Relaxed structures: Ca3MgO4

In Ca3MgO4, a fraction x of the Ca atoms was replaced by Sr. Every composition used one cell of 8 atoms with 3 of these sites, and the atoms and the lattice relaxed.

SrCa2MgO4 (Cmmm), relaxed in PBEsol:
{"group": "Cmmm", "cell": {"a": 6.7, "b": 9.472, "c": 3.342}, "sites": [["Ca", "4f", 0.25, 0.25, 0.5], ["Mg", "2b", 0, 0.5, 0], ["O", "4h", 0.2264, 0.5, 0.5], ["O", "4i", 0, 0.2615, 0], ["Sr", "2a", 0, 0, 0]]}

Sr2CaMgO4 (Cmmm), unstable to distortion according to a learned potential, relaxed in PBEsol:
{"group": "Cmmm", "cell": {"a": 6.904, "b": 9.676, "c": 3.477}, "sites": [["Ca", "2a", 0, 0, 0], ["Mg", "2b", 0, 0.5, 0], ["O", "4h", 0.2431, 0, 0.5], ["O", "4i", 0, 0.2742, 0], ["Sr", "4f", 0.25, 0.25, 0.5]]}

Sr3MgO4 (Cmmm), unstable to distortion according to a learned potential, relaxed in r2SCAN:
{"group": "Cmmm", "cell": {"a": 7.028, "b": 9.863, "c": 3.534}, "sites": [["Mg", "2b", 0, 0.5, 0], ["O", "4h", 0.2344, 0.5, 0.5], ["O", "4i", 0, 0.2675, 0], ["Sr", "2a", 0, 0, 0], ["Sr", "4f", 0.25, 0.25, 0.5]]}

Sr3MgO4 (Cmmm), unstable to distortion according to a learned potential, relaxed in PBEsol:
{"group": "Cmmm", "cell": {"a": 6.987, "b": 9.828, "c": 3.511}, "sites": [["Mg", "2b", 0, 0.5, 0], ["O", "4h", 0.2339, 0.5, 0.5], ["O", "4i", 0, 0.2647, 0], ["Sr", "2a", 0, 0, 0], ["Sr", "4f", 0.25, 0.25, 0.5]]}
